Relaxed structures: PdNi2

Films of PdNi2 with (001) faces were cut to different thicknesses. Each has the bulk's composition, and bare surfaces. Indices refer to the conventional cell of the ordered crystal (C2/c). On the cubic axes of the simpler crystal in which Ni and Pd aren't told apart, (001) is of the type {111}. The in-plane lattice was held at the bulk's, and all atoms relaxed.

The (001) surface of PdNi2 (C2/c), 4.2 Å film, spin-polarized, relaxed in PBEsol (VASP):
6
Lattice="4.4318 -0.0001 0 -2.2001 3.8471 0 0 0 15.0933" pbc="T T F"
Pd 0.75 0.009 6.417
Ni 2.959 1.295 6.592
Ni 0.765 2.583 6.591
Ni 2.235 0.019 8.501
Ni 2.229 2.579 8.502
Pd 0.013 1.306 8.677

The (001) surface of PdNi2 (C2/c), 6.3 Å film, spin-polarized, relaxed in PBEsol (VASP):
9
Lattice="4.4318 -0.0001 0 -2.2001 3.8471 0 0 0 17.1867" pbc="T T F"
Pd -1.425 3.834 6.429
Ni 2.937 1.289 6.592
Ni 0.797 2.606 6.59
Ni 2.236 0.021 8.593
Pd 0.01 1.312 8.593
Ni 2.237 2.591 8.593
Ni -0.717 2.63 10.595
Ni 1.509 3.834 10.597
Pd 1.54 1.306 10.758

The (001) surface of PdNi2 (C2/c), 8.4 Å film, spin-polarized, relaxed in PBEsol (VASP):
12
Lattice="4.4318 -0.0001 0 -2.2001 3.8471 0 0 0 19.28" pbc="T T F"
Pd -1.45 3.843 6.429
Ni 2.914 1.299 6.588
Ni 0.772 2.618 6.593
Ni 2.228 0.014 8.598
Pd -0.025 1.321 8.597
Ni 2.227 2.613 8.596
Ni 3.73 0.016 10.684
Pd 1.551 1.308 10.683
Ni -0.703 2.616 10.682
Ni 0.754 0.011 12.687
Ni 3.043 1.331 12.692
Pd 0.776 2.633 12.851

The (001) surface of PdNi2 (C2/c), 10.5 Å film, spin-polarized, relaxed in PBEsol (VASP):
15
Lattice="4.4318 -0.0001 0 -2.2001 3.8471 0 0 0 21.3733" pbc="T T F"
Pd -1.441 3.835 6.428
Ni 2.924 1.29 6.588
Ni 0.781 2.607 6.585
Ni 2.242 0.003 8.59
Pd -0.011 1.316 8.597
Ni 2.237 2.606 8.597
Ni 3.754 0.019 10.687
Pd 1.572 1.285 10.687
Ni -0.706 2.606 10.687
Ni 0.755 0.052 12.777
Ni 3.017 1.339 12.783
Pd 0.758 2.643 12.776
Ni 2.238 0.108 14.785
Ni 0.032 1.315 14.788
Pd 2.294 2.634 14.945
